Ru2Cl5Br (Amm2)

The starting structure is that of RuCl3 (P6_3/mcm), with 1/6 of the Cl replaced by Br in one ordered arrangement.

How was it computed?
The geometry is from PBE+D3(BJ) (VASP, 450 eV cutoff) under symmetry constraints.

Computing times, on virtual CPUs of a shared server
Method | k-points | One run
PBE+D3(BJ) (VASP) | 7×8×8 | 3.2 min on 2 CPUs
r2SCAN+rVV10 (VASP) | 7×8×8 | 4.1 min on 4 CPUs
One run is the wall time to compute the 8-atom cell from scratch, at fixed geometry with those k-points, plus any analysis of its bands, orbitals and charges, which differs between methods.

The density of states is a broadened average over interpolated bands, and can be 20% or more from the value at the Fermi level itself. The formation energy's elemental references include the Br2 molecule.

Where are the atoms?
data_Ru2Cl5Br
_symmetry_space_group_name_H-M 'Amm2'
_symmetry_Int_Tables_number 38
_cell_length_a 5.654
_cell_length_b 10.529
_cell_length_c 6.198
_cell_angle_alpha 90
_cell_angle_beta 90
_cell_angle_gamma 90
loop_
_atom_site_label
_atom_site_fract_x
_atom_site_fract_y
_atom_site_fract_z
Cl1 0.5 0 0.3096
Cl2 0 0.1551 0.1528
Cl3 0.5 0.3438 0.3533
Br1 0 0 0.6737
Ru1 0.251 0 0.0023

What does the calculation predict?
Property | PBE+D3(BJ)
Formation energy (eV/atom) | −0.615
Volume per atom (Å³) | 23.06
Density of states at E_F (states/eV per atom) | 0.72

It has no band gap in PBE+D3(BJ), and the states at the Fermi level are mainly Ru d.